Relaxed structures: MgHgS2

Biaxial strain was applied to MgHgS2 in the (0001) plane. Positive strain is tensile. Indices refer to the conventional cell of the ordered crystal (R-3m). The atoms and the rest of the lattice relaxed, so that the only stress is the imposed one.

MgHgS2 (R-3m), relaxed in SCAN+rVV10 (VASP):
{"group": "R-3m", "cell": {"a": 3.907, "c": 21.406}, "sites": [["Hg", "3b", 0, 0, 0.5], ["Mg", "3a", 0, 0, 0], ["S", "6c", 0, 0, 0.3922]]}

MgHgS2 (R-3m), -0.5% biaxial strain in the (0001) plane, relaxed in r2SCAN (our DFT code):
{"group": "R-3m", "cell": {"a": 3.923, "c": 21.543}, "sites": [["Hg", "3b", 0, 0, 0.5], ["Mg", "3a", 0, 0, 0], ["S", "6c", 0, 0, 0.3926]]}

MgHgS2 (R-3m), -0.5% biaxial strain in the (0001) plane, relaxed in PBEsol (our DFT code):
{"group": "R-3m", "cell": {"a": 3.918, "c": 21.357}, "sites": [["Hg", "3b", 0, 0, 0.5], ["Mg", "3a", 0, 0, 0], ["S", "6c", 0, 0, 0.392]]}

MgHgS2 (R-3m), -0.5% biaxial strain in the (0001) plane, relaxed in LDA (GPAW):
{"group": "R-3m", "cell": {"a": 3.852, "c": 21.234}, "sites": [["Hg", "3b", 0, 0, 0.5], ["Mg", "3a", 0, 0, 0], ["S", "6c", 0, 0, 0.3921]]}

MgHgS2 (R-3m), -0.5% biaxial strain in the (0001) plane, relaxed in SCAN+rVV10 (VASP):
{"group": "R-3m", "cell": {"a": 3.888, "c": 21.441}, "sites": [["Hg", "3b", 0, 0, 0.5], ["Mg", "3a", 0, 0, 0], ["S", "6c", 0, 0, 0.3924]]}

MgHgS2 (R-3m), -0.5% biaxial strain in the (0001) plane, relaxed in WC (SIESTA):
{"group": "R-3m", "cell": {"a": 3.894, "c": 21.577}, "sites": [["Hg", "3b", 0, 0, 0.5], ["Mg", "3a", 0, 0, 0], ["S", "6c", 0, 0, 0.3924]]}

MgHgS2 (R-3m), +0.5% biaxial strain in the (0001) plane, relaxed in r2SCAN (our DFT code):
{"group": "R-3m", "cell": {"a": 3.962, "c": 21.479}, "sites": [["Hg", "3b", 0, 0, 0.5], ["Mg", "3a", 0, 0, 0], ["S", "6c", 0, 0, 0.3922]]}

MgHgS2 (R-3m), +0.5% biaxial strain in the (0001) plane, relaxed in PBEsol (our DFT code):
{"group": "R-3m", "cell": {"a": 3.957, "c": 21.286}, "sites": [["Hg", "3b", 0, 0, 0.5], ["Mg", "3a", 0, 0, 0], ["S", "6c", 0, 0, 0.3916]]}

MgHgS2 (R-3m), +0.5% biaxial strain in the (0001) plane, relaxed in LDA (GPAW):
{"group": "R-3m", "cell": {"a": 3.891, "c": 21.16}, "sites": [["Hg", "3b", 0, 0, 0.5], ["Mg", "3a", 0, 0, 0], ["S", "6c", 0, 0, 0.3917]]}

MgHgS2 (R-3m), +0.5% biaxial strain in the (0001) plane, relaxed in SCAN+rVV10 (VASP):
{"group": "R-3m", "cell": {"a": 3.927, "c": 21.372}, "sites": [["Hg", "3b", 0, 0, 0.5], ["Mg", "3a", 0, 0, 0], ["S", "6c", 0, 0, 0.392]]}

MgHgS2 (R-3m), +0.5% biaxial strain in the (0001) plane, relaxed in WC (SIESTA):
{"group": "R-3m", "cell": {"a": 3.933, "c": 21.503}, "sites": [["Hg", "3b", 0, 0, 0.5], ["Mg", "3a", 0, 0, 0], ["S", "6c", 0, 0, 0.392]]}

MgHgS2 (R-3m), +1% biaxial strain in the (0001) plane, relaxed in r2SCAN (our DFT code):
{"group": "R-3m", "cell": {"a": 3.982, "c": 21.447}, "sites": [["Hg", "3b", 0, 0, 0.5], ["Mg", "3a", 0, 0, 0], ["S", "6c", 0, 0, 0.3921]]}

MgHgS2 (R-3m), +1% biaxial strain in the (0001) plane, relaxed in PBEsol (our DFT code):
{"group": "R-3m", "cell": {"a": 3.977, "c": 21.251}, "sites": [["Hg", "3b", 0, 0, 0.5], ["Mg", "3a", 0, 0, 0], ["S", "6c", 0, 0, 0.3914]]}

MgHgS2 (R-3m), +1% biaxial strain in the (0001) plane, relaxed in LDA (GPAW):
{"group": "R-3m", "cell": {"a": 3.91, "c": 21.123}, "sites": [["Hg", "3b", 0, 0, 0.5], ["Mg", "3a", 0, 0, 0], ["S", "6c", 0, 0, 0.3915]]}

MgHgS2 (R-3m), +1% biaxial strain in the (0001) plane, relaxed in SCAN+rVV10 (VASP):
{"group": "R-3m", "cell": {"a": 3.947, "c": 21.339}, "sites": [["Hg", "3b", 0, 0, 0.5], ["Mg", "3a", 0, 0, 0], ["S", "6c", 0, 0, 0.3918]]}

MgHgS2 (R-3m), +1% biaxial strain in the (0001) plane, relaxed in r2SCAN+D3(BJ) (our DFT code):
{"group": "R-3m", "cell": {"a": 3.941, "c": 21.416}, "sites": [["Hg", "3b", 0, 0, 0.5], ["Mg", "3a", 0, 0, 0], ["S", "6c", 0, 0, 0.3922]]}

MgHgS2 (R-3m), +1% biaxial strain in the (0001) plane, relaxed in WC (SIESTA):
{"group": "R-3m", "cell": {"a": 3.953, "c": 21.467}, "sites": [["Hg", "3b", 0, 0, 0.5], ["Mg", "3a", 0, 0, 0], ["S", "6c", 0, 0, 0.3918]]}

MgHgS2 (R-3m), +1% biaxial strain in the (0001) plane, other dimensions held, relaxed in r2SCAN (our DFT code):
{"group": "R-3m", "cell": {"a": 3.982, "c": 21.512}, "sites": [["Hg", "3b", 0, 0, 0.5], ["Mg", "3a", 0, 0, 0], ["S", "6c", 0, 0, 0.3922]]}

MgHgS2 (R-3m), +1% biaxial strain in the (0001) plane, other dimensions held, relaxed in PBEsol (our DFT code):
{"group": "R-3m", "cell": {"a": 3.977, "c": 21.321}, "sites": [["Hg", "3b", 0, 0, 0.5], ["Mg", "3a", 0, 0, 0], ["S", "6c", 0, 0, 0.3916]]}

MgHgS2 (R-3m), +1% biaxial strain in the (0001) plane, other dimensions held, relaxed in LDA (GPAW):
{"group": "R-3m", "cell": {"a": 3.91, "c": 21.197}, "sites": [["Hg", "3b", 0, 0, 0.5], ["Mg", "3a", 0, 0, 0], ["S", "6c", 0, 0, 0.3917]]}

MgHgS2 (R-3m), +1% biaxial strain in the (0001) plane, other dimensions held, relaxed in SCAN+rVV10 (VASP):
{"group": "R-3m", "cell": {"a": 3.947, "c": 21.406}, "sites": [["Hg", "3b", 0, 0, 0.5], ["Mg", "3a", 0, 0, 0], ["S", "6c", 0, 0, 0.392]]}

MgHgS2 (R-3m), +1% biaxial strain in the (0001) plane, other dimensions held, relaxed in WC (SIESTA):
{"group": "R-3m", "cell": {"a": 3.953, "c": 21.539}, "sites": [["Hg", "3b", 0, 0, 0.5], ["Mg", "3a", 0, 0, 0], ["S", "6c", 0, 0, 0.392]]}
